Relaxed structures: SnSi5

A uniaxial stress strained SnSi5 along [001]. Positive strain is tensile. The atoms and the rest of the lattice relaxed, so that the only stress is the imposed one.

SnSi5 (Imm2), relaxed in PBEsol (Quantum ESPRESSO):
{"group": "Imm2", "cell": {"a": 3.96, "b": 11.879, "c": 5.62}, "sites": [["Si", "2a", 0, 0, 0.4659], ["Si", "4d", 0, 0.1692, 0.25], ["Si", "4d", 0, 0.3218, 0.5165], ["Sn", "2b", 0, 0.5, 0.251]]}

SnSi5 (Imm2), relaxed in LDA (SIESTA):
{"group": "Imm2", "cell": {"a": 3.95, "b": 11.846, "c": 5.601}, "sites": [["Si", "2a", 0, 0, 0.4664], ["Si", "4d", 0, 0.1691, 0.2499], ["Si", "4d", 0, 0.3219, 0.5164], ["Sn", "2b", 0, 0.5, 0.2511]]}

SnSi5 (Imm2), -1.5% uniaxial strain along [001], relaxed in PBEsol (Quantum ESPRESSO):
{"group": "Imm2", "cell": {"a": 3.978, "b": 11.933, "c": 5.535}, "sites": [["Si", "2a", 0, 0, 0.4658], ["Si", "4d", 0, 0.169, 0.2499], ["Si", "4d", 0, 0.3217, 0.5166], ["Sn", "2b", 0, 0.5, 0.2513]]}

SnSi5 (Imm2), -1.5% uniaxial strain along [001], relaxed in r2SCAN (VASP):
{"group": "Imm2", "cell": {"a": 3.985, "b": 11.96, "c": 5.55}, "sites": [["Si", "2a", 0, 0, 0.4658], ["Si", "4d", 0, 0.169, 0.2502], ["Si", "4d", 0, 0.3218, 0.5164], ["Sn", "2b", 0, 0.5, 0.2509]]}

SnSi5 (Imm2), -1.5% uniaxial strain along [001], relaxed in LDA (SIESTA):
{"group": "Imm2", "cell": {"a": 3.968, "b": 11.9, "c": 5.517}, "sites": [["Si", "2a", 0, 0, 0.5338], ["Si", "4d", 0, 0.1689, 0.7502], ["Si", "4d", 0, 0.3219, 0.4835], ["Sn", "2b", 0, 0.5, 0.7486]]}

SnSi5 (Imm2), -3% uniaxial strain along [001], relaxed in PBEsol (Quantum ESPRESSO):
{"group": "Imm2", "cell": {"a": 3.997, "b": 11.989, "c": 5.451}, "sites": [["Si", "2a", 0, 0, 0.5345], ["Si", "4d", 0, 0.1688, 0.7503], ["Si", "4d", 0, 0.3217, 0.4833], ["Sn", "2b", 0, 0.5, 0.7484]]}

SnSi5 (Imm2), -3% uniaxial strain along [001], relaxed in r2SCAN (VASP):
{"group": "Imm2", "cell": {"a": 4.002, "b": 12.014, "c": 5.466}, "sites": [["Si", "2a", 0, 0, 0.4656], ["Si", "4d", 0, 0.1688, 0.2501], ["Si", "4d", 0, 0.3218, 0.5165], ["Sn", "2b", 0, 0.5, 0.2512]]}

SnSi5 (Imm2), -3% uniaxial strain along [001], relaxed in LDA (SIESTA):
{"group": "Imm2", "cell": {"a": 3.986, "b": 11.956, "c": 5.433}, "sites": [["Si", "2a", 0, 0, 0.4659], ["Si", "4d", 0, 0.1687, 0.2496], ["Si", "4d", 0, 0.3218, 0.5166], ["Sn", "2b", 0, 0.5, 0.2517]]}

SnSi5 (Imm2), -4.5% uniaxial strain along [001], relaxed in PBEsol (Quantum ESPRESSO):
{"group": "Imm2", "cell": {"a": 4.017, "b": 12.05, "c": 5.367}, "sites": [["Si", "2a", 0, 0, 0.4652], ["Si", "4d", 0, 0.1685, 0.2495], ["Si", "4d", 0, 0.3216, 0.5169], ["Sn", "2b", 0, 0.5, 0.252]]}

SnSi5 (Imm2), -4.5% uniaxial strain along [001], relaxed in r2SCAN (VASP):
{"group": "Imm2", "cell": {"a": 4.021, "b": 12.071, "c": 5.381}, "sites": [["Si", "2a", 0, 0, 0.5346], ["Si", "4d", 0, 0.1686, 0.7501], ["Si", "4d", 0, 0.3217, 0.4834], ["Sn", "2b", 0, 0.5, 0.7485]]}

SnSi5 (Imm2), -4.5% uniaxial strain along [001], relaxed in LDA (SIESTA):
{"group": "Imm2", "cell": {"a": 4.006, "b": 12.016, "c": 5.349}, "sites": [["Si", "2a", 0, 0, 0.4655], ["Si", "4d", 0, 0.1685, 0.2495], ["Si", "4d", 0, 0.3218, 0.5168], ["Sn", "2b", 0, 0.5, 0.252]]}

SnSi5 (Imm2), -4.5% uniaxial strain along [001], other dimensions held, relaxed in PBEsol (Quantum ESPRESSO):
{"group": "Imm2", "cell": {"a": 3.96, "b": 11.879, "c": 5.367}, "sites": [["Si", "2a", 0, 0, 0.465], ["Si", "4d", 0, 0.1687, 0.2492], ["Si", "4d", 0, 0.3215, 0.517], ["Sn", "2b", 0, 0.5, 0.2526]]}

SnSi5 (Imm2), -4.5% uniaxial strain along [001], other dimensions held, relaxed in r2SCAN (VASP):
{"group": "Imm2", "cell": {"a": 3.968, "b": 11.909, "c": 5.381}, "sites": [["Si", "2a", 0, 0, 0.4651], ["Si", "4d", 0, 0.1687, 0.2496], ["Si", "4d", 0, 0.3216, 0.5168], ["Sn", "2b", 0, 0.5, 0.252]]}

SnSi5 (Imm2), -4.5% uniaxial strain along [001], other dimensions held, relaxed in LDA (SIESTA):
{"group": "Imm2", "cell": {"a": 3.95, "b": 11.846, "c": 5.349}, "sites": [["Si", "2a", 0, 0, 0.4654], ["Si", "4d", 0, 0.1687, 0.2491], ["Si", "4d", 0, 0.3216, 0.5169], ["Sn", "2b", 0, 0.5, 0.2526]]}
